Relaxed structures: WSi2

The amount of Ga in strained WSi2 was varied, by putting it in place of one Si atom in cells of 27, 15 and 6 atoms. In each cell the atoms and the lattice normal to the strained plane relaxed.

Ga substituting for Si in WSi2 (I4/mmm), under -0.5% of biaxial strain in the (001) plane, 5.56% Ga, relaxed in PBEsol (VASP):
{"group": "I4mm", "cell": {"a": 9.563, "c": 7.877}, "sites": [["Ga", "2a", 0, 0, 0.6693], ["Si", "2a", 0, 0, 0.3372], ["Si", "8c", 0.1665, 0.1665, 0.1665], ["Si", "8c", 0.1668, 0.1668, 0.8347], ["Si", "8d", 0, 0.3316, 0.6651], ["Si", "8d", 0, 0.3339, 0.3334], ["W", "2a", 0, 0, 0.0061], ["W", "8c", 0.1691, 0.1691, 0.4973], ["W", "8d", 0, 0.3339, 0.9998]]}

Ga substituting for Si in WSi2 (I4/mmm), under -0.5% of biaxial strain in the (001) plane, 10% Ga, relaxed in PBEsol (VASP):
{"group": "I4", "cell": {"a": 7.128, "c": 7.913}, "sites": [["Ga", "2a", 0, 0, 0.7308], ["Si", "2a", 0, 0, 0.0632], ["Si", "8c", 0.1002, 0.6995, 0.5657], ["Si", "8c", 0.1022, 0.6994, 0.2344], ["W", "2a", 0, 0, 0.3942], ["W", "8c", 0.1017, 0.6958, 0.9029]]}

Ga substituting for Si in WSi2 (I4/mmm), under -0.5% of biaxial strain in the (001) plane, 25% Ga, relaxed in PBEsol (VASP):
6
Lattice="-3.1878 -3.1878 0 3.1878 -3.1878 0 1.5939 1.5939 4.0215" pbc="T T T"
W 0 -3.188 0.001
W 0 0 0.048
Si -1.594 -1.594 1.333
Si 1.594 -1.594 1.313
Ga 0 -3.188 2.646
Si 0 0 2.701
